Relaxed structures: EuPd3

Films of EuPd3 with (111) faces were cut to different thicknesses. Each has the bulk's composition, and bare surfaces. The in-plane lattice was held at the bulk's, and all atoms relaxed.

EuPd3 (Pm-3m), spin-polarized, relaxed in PBEsol:
{"group": "Pm-3m", "cell": {"a": 4.098}, "sites": [["Eu", "1a", 0, 0, 0], ["Pd", "3c", 0, 0.5, 0.5]]}

The (111) surface of EuPd3 (Pm-3m), 4.7 Å film, spin-polarized, relaxed in PBEsol:
8
Lattice="5.7949 0 0 -2.8975 5.0185 0 0 0 15.3662" pbc="T T F"
Eu 2.897 1.673 6.139
Pd 0 1.739 6.655
Pd -1.391 4.149 6.655
Pd 1.391 4.149 6.655
Pd 1.506 0.87 8.711
Pd 4.289 0.87 8.711
Pd 2.897 3.279 8.711
Eu 0 3.346 9.228

The (111) surface of EuPd3 (Pm-3m), 7.1 Å film, spin-polarized, relaxed in PBEsol:
12
Lattice="5.7949 0 0 -2.8975 5.0185 0 0 0 17.7323" pbc="T T F"
Eu 2.897 1.673 6.265
Pd 0 1.638 6.609
Pd -1.479 4.2 6.609
Pd 1.479 4.2 6.609
Pd 1.449 0.836 8.866
Pd 4.346 0.836 8.866
Eu 0 3.346 8.866
Pd 2.897 3.346 8.866
Pd 2.897 0.035 11.123
Pd 1.479 2.492 11.123
Pd 4.316 2.492 11.123
Eu 0 0 11.468

The (111) surface of EuPd3 (Pm-3m), 9.5 Å film, spin-polarized, relaxed in PBEsol:
16
Lattice="5.7949 0 0 -2.8975 5.0185 0 0 0 20.0985" pbc="T T F"
Eu 2.897 1.673 6.234
Pd 0 1.649 6.626
Pd -1.469 4.194 6.626
Pd 1.469 4.194 6.626
Pd 1.491 0.861 8.844
Pd 4.304 0.861 8.844
Pd 2.897 3.297 8.844
Eu 0 3.346 8.946
Eu 0 0 11.152
Pd 2.897 0.049 11.254
Pd 1.491 2.485 11.254
Pd 4.304 2.485 11.254
Pd 0 1.696 13.472
Pd -1.428 4.17 13.472
Pd 1.428 4.17 13.472
Eu 2.897 1.673 13.864
